Relaxed structures: Zn4S3O

Biaxial strain was applied to Zn4S3O in the (010) plane. Positive strain is tensile. Indices refer to the conventional cell of the ordered crystal (Cm). The atoms and the rest of the lattice relaxed, so that the only stress is the imposed one.

Zn4S3O (Cm), relaxed in PBEsol (GPAW):
{"group": "Cm", "cell": {"a": 13.461, "b": 3.666, "c": 6.291, "beta": 117.7}, "sites": [["O", "2a", 0.1888, 0.5, 0.0246], ["S", "2a", 0.1908, 0, 0.5158], ["S", "2a", 0.4287, 0, 0.0968], ["S", "2a", 0.4465, 0.5, 0.6209], ["Zn", "2a", 0.0006, 0, 0.3301], ["Zn", "2a", 0.0203, 0.5, 0.8617], ["Zn", "2a", 0.2343, 0, 0.9264], ["Zn", "2a", 0.2507, 0.5, 0.3844]]}

Zn4S3O (Cm), -2.4% biaxial strain in the (010) plane, relaxed in PBEsol (GPAW):
{"group": "Cm", "cell": {"a": 13.138, "b": 3.755, "c": 6.14, "beta": 117.71}, "sites": [["O", "2a", 0.1897, 0.5, 0.0185], ["S", "2a", 0.1928, 0, 0.5072], ["S", "2a", 0.4277, 0, 0.1058], ["S", "2a", 0.4496, 0.5, 0.6335], ["Zn", "2a", 0.0194, 0.5, 0.8649], ["Zn", "2a", 0.2301, 0, 0.9199], ["Zn", "2a", 0.252, 0.5, 0.3824], ["Zn", "2a", 0.4993, 0.5, 0.3283]]}

Zn4S3O (Cm), -1.2% biaxial strain in the (010) plane, relaxed in PBEsol (GPAW):
{"group": "Cm", "cell": {"a": 13.3, "b": 3.709, "c": 6.215, "beta": 117.71}, "sites": [["O", "2a", 0.1892, 0.5, 0.0219], ["S", "2a", 0.1917, 0, 0.5121], ["S", "2a", 0.4283, 0, 0.1008], ["S", "2a", 0.4479, 0.5, 0.6266], ["Zn", "2a", 0.0199, 0.5, 0.8629], ["Zn", "2a", 0.2324, 0, 0.9237], ["Zn", "2a", 0.2512, 0.5, 0.3837], ["Zn", "2a", 0.4999, 0.5, 0.329]]}

Zn4S3O (Cm), +1.2% biaxial strain in the (010) plane, relaxed in PBEsol (GPAW):
{"group": "Cm", "cell": {"a": 13.623, "b": 3.628, "c": 6.366, "beta": 117.71}, "sites": [["O", "2a", 0.1883, 0.5, 0.0266], ["S", "2a", 0.1899, 0, 0.5187], ["S", "2a", 0.4291, 0, 0.0937], ["S", "2a", 0.4453, 0.5, 0.6161], ["Zn", "2a", 0.0012, 0, 0.3313], ["Zn", "2a", 0.0206, 0.5, 0.861], ["Zn", "2a", 0.2358, 0, 0.9284], ["Zn", "2a", 0.2503, 0.5, 0.3848]]}

Zn4S3O (Cm), +2.4% biaxial strain in the (010) plane, relaxed in PBEsol (GPAW):
{"group": "Cm", "cell": {"a": 13.784, "b": 3.594, "c": 6.442, "beta": 117.71}, "sites": [["O", "2a", 0.188, 0.5, 0.0282], ["S", "2a", 0.1892, 0, 0.521], ["S", "2a", 0.4294, 0, 0.0912], ["S", "2a", 0.4444, 0.5, 0.6121], ["Zn", "2a", 0.0017, 0, 0.3326], ["Zn", "2a", 0.0208, 0.5, 0.8606], ["Zn", "2a", 0.2371, 0, 0.9299], ["Zn", "2a", 0.25, 0.5, 0.3849]]}

Zn4S3O (Cm), +2.4% biaxial strain in the (010) plane, other dimensions held, relaxed in PBEsol (GPAW):
{"group": "Cm", "cell": {"a": 13.784, "b": 3.666, "c": 6.442, "beta": 117.71}, "sites": [["O", "2a", 0.1881, 0.5, 0.0271], ["S", "2a", 0.1895, 0, 0.5184], ["S", "2a", 0.4301, 0, 0.0948], ["S", "2a", 0.4451, 0.5, 0.6155], ["Zn", "2a", 0.001, 0, 0.3319], ["Zn", "2a", 0.0206, 0.5, 0.8595], ["Zn", "2a", 0.237, 0, 0.9293], ["Zn", "2a", 0.2493, 0.5, 0.3841]]}
